Relaxed structures: In3AlSb4

In In3AlSb4, every Sb atom was replaced by P or As. Each began in the structure of In3AlSb4, and the atoms and the lattice relaxed within its symmetry.

In3AlSb4 (Pmmm), unstable to distortion according to a learned potential, relaxed in PBEsol (Quantum ESPRESSO):
{"group": "Pmmm", "cell": {"a": 3.929, "b": 4.659, "c": 11.339}, "sites": [["Al", "1a", 0, 0, 0], ["In", "1c", 0, 0, 0.5], ["In", "2r", 0, 0.5, 0.2776], ["Sb", "1f", 0.5, 0.5, 0], ["Sb", "1h", 0.5, 0.5, 0.5], ["Sb", "2s", 0.5, 0, 0.1927]]}

In3AlP4 (Pmmm), unstable to distortion according to a learned potential, relaxed in PBEsol (Quantum ESPRESSO):
{"group": "Pmmm", "cell": {"a": 3.68, "b": 3.819, "c": 11.262}, "sites": [["Al", "1a", 0, 0, 0], ["In", "1c", 0, 0, 0.5], ["In", "2r", 0, 0.5, 0.2733], ["P", "1f", 0.5, 0.5, 0], ["P", "1h", 0.5, 0.5, 0.5], ["P", "2s", 0.5, 0, 0.1548]]}

In3AlAs4 (Pmmm), unstable to distortion according to a learned potential, relaxed in PBEsol (Quantum ESPRESSO):
{"group": "Pmmm", "cell": {"a": 3.797, "b": 4.096, "c": 11.322}, "sites": [["Al", "1a", 0, 0, 0], ["As", "1f", 0.5, 0.5, 0], ["As", "1h", 0.5, 0.5, 0.5], ["As", "2s", 0.5, 0, 0.1694], ["In", "1c", 0, 0, 0.5], ["In", "2r", 0, 0.5, 0.277]]}

In3AlAs4 (Pmmm), held on the lattice of In3AlSb4, relaxed in PBEsol (Quantum ESPRESSO):
{"group": "Pmmm", "cell": {"a": 3.929, "b": 4.659, "c": 11.336}, "sites": [["Al", "1a", 0, 0, 0], ["As", "1f", 0.5, 0.5, 0], ["As", "1h", 0.5, 0.5, 0.5], ["As", "2s", 0.5, 0, 0.1583], ["In", "1c", 0, 0, 0.5], ["In", "2r", 0, 0.5, 0.2729]]}
